Relaxed structures: ZrTiO4

In ZrTiO4, a fraction x of the Ti atoms was replaced by Sn. Every composition used one cell of 24 atoms with 4 of these sites, and the atoms and the lattice relaxed.

ZrTiO4 (Pmma), unstable to distortion according to a learned potential, relaxed in HSE06:
{"group": "Pmma", "cell": {"a": 6.697, "b": 3.113, "c": 13.319}, "sites": [["O", "2e", 0.25, 0, 0.0266], ["O", "2e", 0.25, 0, 0.2108], ["O", "2e", 0.25, 0, 0.5293], ["O", "2e", 0.25, 0, 0.7347], ["O", "4j", 0.0545, 0.5, 0.3699], ["O", "4j", 0.0564, 0.5, 0.8804], ["Ti", "2e", 0.25, 0, 0.8815], ["Ti", "2f", 0.25, 0.5, 0.1196], ["Zr", "2e", 0.25, 0, 0.3712], ["Zr", "2f", 0.25, 0.5, 0.6328]]}

ZrTiO4 (Pmma), unstable to distortion according to a learned potential, relaxed in PBEsol:
{"group": "Pmma", "cell": {"a": 6.703, "b": 3.11, "c": 13.327}, "sites": [["O", "2e", 0.25, 0, 0.0266], ["O", "2e", 0.25, 0, 0.2115], ["O", "2e", 0.25, 0, 0.5288], ["O", "2e", 0.25, 0, 0.7346], ["O", "4j", 0.054, 0.5, 0.37], ["O", "4j", 0.0557, 0.5, 0.8805], ["Ti", "2e", 0.25, 0, 0.8815], ["Ti", "2f", 0.25, 0.5, 0.12], ["Zr", "2e", 0.25, 0, 0.3712], ["Zr", "2f", 0.25, 0.5, 0.6325]]}

ZrTiO4 (Pmma), unstable to distortion according to a learned potential, relaxed in r2SCAN:
{"group": "Pmma", "cell": {"a": 6.719, "b": 3.125, "c": 13.361}, "sites": [["O", "2e", 0.25, 0, 0.0265], ["O", "2e", 0.25, 0, 0.2113], ["O", "2e", 0.25, 0, 0.529], ["O", "2e", 0.25, 0, 0.7348], ["O", "4j", 0.0542, 0.5, 0.3699], ["O", "4j", 0.0557, 0.5, 0.8805], ["Ti", "2e", 0.25, 0, 0.8816], ["Ti", "2f", 0.25, 0.5, 0.1199], ["Zr", "2e", 0.25, 0, 0.3713], ["Zr", "2f", 0.25, 0.5, 0.6328]]}

Zr4Ti3SnO16 (Pmm2), unstable to distortion according to a learned potential, relaxed in PBEsol:
{"group": "Pmm2", "cell": {"a": 3.137, "b": 6.728, "c": 13.413}, "sites": [["O", "1a", 0, 0, 0.1512], ["O", "1a", 0, 0, 0.3526], ["O", "1a", 0, 0, 0.6576], ["O", "1a", 0, 0, 0.8381], ["O", "1b", 0, 0.5, 0.0964], ["O", "1b", 0, 0.5, 0.414], ["O", "1b", 0, 0.5, 0.5996], ["O", "1b", 0, 0.5, 0.8919], ["O", "2h", 0.5, 0.1954, 0.9951], ["O", "2h", 0.5, 0.2049, 0.5048], ["O", "2h", 0.5, 0.3048, 0.2536], ["O", "2h", 0.5, 0.3064, 0.7468], ["Sn", "1a", 0, 0, 0.5051], ["Ti", "1b", 0, 0.5, 0.745], ["Ti", "1c", 0.5, 0, 0.7482], ["Ti", "1d", 0.5, 0.5, 0.5056], ["Zr", "1a", 0, 0, 0.9947], ["Zr", "1b", 0, 0.5, 0.2544], ["Zr", "1c", 0.5, 0, 0.2515], ["Zr", "1d", 0.5, 0.5, 0.9935]]}

Zr4Ti3SnO16 (Pmm2), unstable to distortion according to a learned potential, relaxed in r2SCAN:
{"group": "Pmm2", "cell": {"a": 3.15, "b": 6.74, "c": 13.441}, "sites": [["O", "1a", 0, 0, 0.1517], ["O", "1a", 0, 0, 0.3535], ["O", "1a", 0, 0, 0.657], ["O", "1a", 0, 0, 0.8379], ["O", "1b", 0, 0.5, 0.0962], ["O", "1b", 0, 0.5, 0.4141], ["O", "1b", 0, 0.5, 0.5996], ["O", "1b", 0, 0.5, 0.8915], ["O", "2h", 0.5, 0.1953, 0.9952], ["O", "2h", 0.5, 0.2037, 0.5049], ["O", "2h", 0.5, 0.3048, 0.2538], ["O", "2h", 0.5, 0.3063, 0.7465], ["Sn", "1a", 0, 0, 0.5052], ["Ti", "1b", 0, 0.5, 0.7448], ["Ti", "1c", 0.5, 0, 0.7477], ["Ti", "1d", 0.5, 0.5, 0.5057], ["Zr", "1a", 0, 0, 0.9948], ["Zr", "1b", 0, 0.5, 0.2542], ["Zr", "1c", 0.5, 0, 0.2522], ["Zr", "1d", 0.5, 0.5, 0.9931]]}

Zr2TiSnO8 (Pmma), unstable to distortion according to a learned potential, relaxed in PBEsol:
{"group": "Pmma", "cell": {"a": 6.767, "b": 3.164, "c": 13.48}, "sites": [["O", "2e", 0.25, 0, 0.022], ["O", "2e", 0.25, 0, 0.2191], ["O", "2e", 0.25, 0, 0.5313], ["O", "2e", 0.25, 0, 0.7323], ["O", "4j", 0.0548, 0.5, 0.373], ["O", "4j", 0.0651, 0.5, 0.878], ["Sn", "2f", 0.25, 0.5, 0.1205], ["Ti", "2e", 0.25, 0, 0.8775], ["Zr", "2e", 0.25, 0, 0.3758], ["Zr", "2f", 0.25, 0.5, 0.6324]]}

Zr2TiSnO8 (Pmma), unstable to distortion according to a learned potential, relaxed in r2SCAN:
{"group": "Pmma", "cell": {"a": 6.777, "b": 3.175, "c": 13.491}, "sites": [["O", "2e", 0.25, 0, 0.0224], ["O", "2e", 0.25, 0, 0.218], ["O", "2e", 0.25, 0, 0.5311], ["O", "2e", 0.25, 0, 0.7327], ["O", "4j", 0.0548, 0.5, 0.3726], ["O", "4j", 0.064, 0.5, 0.8784], ["Sn", "2f", 0.25, 0.5, 0.1202], ["Ti", "2e", 0.25, 0, 0.8779], ["Zr", "2e", 0.25, 0, 0.375], ["Zr", "2f", 0.25, 0.5, 0.6325]]}

Zr4TiSn3O16 (Pmm2), unstable to distortion according to a learned potential, relaxed in PBEsol:
{"group": "Pmm2", "cell": {"a": 3.195, "b": 6.789, "c": 13.552}, "sites": [["O", "1a", 0, 0, 0.1538], ["O", "1a", 0, 0, 0.3505], ["O", "1a", 0, 0, 0.6527], ["O", "1a", 0, 0, 0.8453], ["O", "1b", 0, 0.5, 0.0938], ["O", "1b", 0, 0.5, 0.4064], ["O", "1b", 0, 0.5, 0.6039], ["O", "1b", 0, 0.5, 0.894], ["O", "2h", 0.5, 0.1945, 0.9978], ["O", "2h", 0.5, 0.1947, 0.5028], ["O", "2h", 0.5, 0.3056, 0.2504], ["O", "2h", 0.5, 0.3157, 0.7491], ["Sn", "1a", 0, 0, 0.5017], ["Sn", "1c", 0.5, 0, 0.7484], ["Sn", "1d", 0.5, 0.5, 0.5054], ["Ti", "1b", 0, 0.5, 0.749], ["Zr", "1a", 0, 0, 0.9995], ["Zr", "1b", 0, 0.5, 0.2499], ["Zr", "1c", 0.5, 0, 0.2519], ["Zr", "1d", 0.5, 0.5, 0.9936]]}

Zr4TiSn3O16 (Pmm2), unstable to distortion according to a learned potential, relaxed in r2SCAN:
{"group": "Pmm2", "cell": {"a": 3.202, "b": 6.797, "c": 13.561}, "sites": [["O", "1a", 0, 0, 0.1539], ["O", "1a", 0, 0, 0.3516], ["O", "1a", 0, 0, 0.6527], ["O", "1a", 0, 0, 0.8442], ["O", "1b", 0, 0.5, 0.0939], ["O", "1b", 0, 0.5, 0.4074], ["O", "1b", 0, 0.5, 0.6034], ["O", "1b", 0, 0.5, 0.8934], ["O", "2h", 0.5, 0.1946, 0.9975], ["O", "2h", 0.5, 0.1948, 0.5032], ["O", "2h", 0.5, 0.3056, 0.2509], ["O", "2h", 0.5, 0.3145, 0.7485], ["Sn", "1a", 0, 0, 0.5022], ["Sn", "1c", 0.5, 0, 0.7479], ["Sn", "1d", 0.5, 0.5, 0.5056], ["Ti", "1b", 0, 0.5, 0.7484], ["Zr", "1a", 0, 0, 0.999], ["Zr", "1b", 0, 0.5, 0.2505], ["Zr", "1c", 0.5, 0, 0.2525], ["Zr", "1d", 0.5, 0.5, 0.9933]]}

ZrSnO4 (Pmma), relaxed in HSE06:
{"group": "Pmma", "cell": {"a": 6.8, "b": 3.218, "c": 13.602}, "sites": [["O", "2e", 0.25, 0, 0.0272], ["O", "2e", 0.25, 0, 0.219], ["O", "2e", 0.25, 0, 0.5291], ["O", "2e", 0.25, 0, 0.7253], ["O", "4j", 0.056, 0.5, 0.8763], ["O", "4j", 0.0564, 0.5, 0.374], ["Sn", "2e", 0.25, 0, 0.8762], ["Sn", "2f", 0.25, 0.5, 0.1226], ["Zr", "2e", 0.25, 0, 0.3739], ["Zr", "2f", 0.25, 0.5, 0.6269]]}

ZrSnO4 (Pmma), relaxed in PBEsol:
{"group": "Pmma", "cell": {"a": 6.808, "b": 3.225, "c": 13.623}, "sites": [["O", "2e", 0.25, 0, 0.0271], ["O", "2e", 0.25, 0, 0.22], ["O", "2e", 0.25, 0, 0.5289], ["O", "2e", 0.25, 0, 0.7244], ["O", "4j", 0.0559, 0.5, 0.8758], ["O", "4j", 0.0563, 0.5, 0.3745], ["Sn", "2e", 0.25, 0, 0.8756], ["Sn", "2f", 0.25, 0.5, 0.1229], ["Zr", "2e", 0.25, 0, 0.3744], ["Zr", "2f", 0.25, 0.5, 0.6263]]}

ZrSnO4 (Pmma), relaxed in r2SCAN:
{"group": "Pmma", "cell": {"a": 6.813, "b": 3.229, "c": 13.63}, "sites": [["O", "2e", 0.25, 0, 0.027], ["O", "2e", 0.25, 0, 0.219], ["O", "2e", 0.25, 0, 0.529], ["O", "2e", 0.25, 0, 0.7256], ["O", "4j", 0.0557, 0.5, 0.8764], ["O", "4j", 0.0561, 0.5, 0.3739], ["Sn", "2e", 0.25, 0, 0.8762], ["Sn", "2f", 0.25, 0.5, 0.1225], ["Zr", "2e", 0.25, 0, 0.3738], ["Zr", "2f", 0.25, 0.5, 0.627]]}
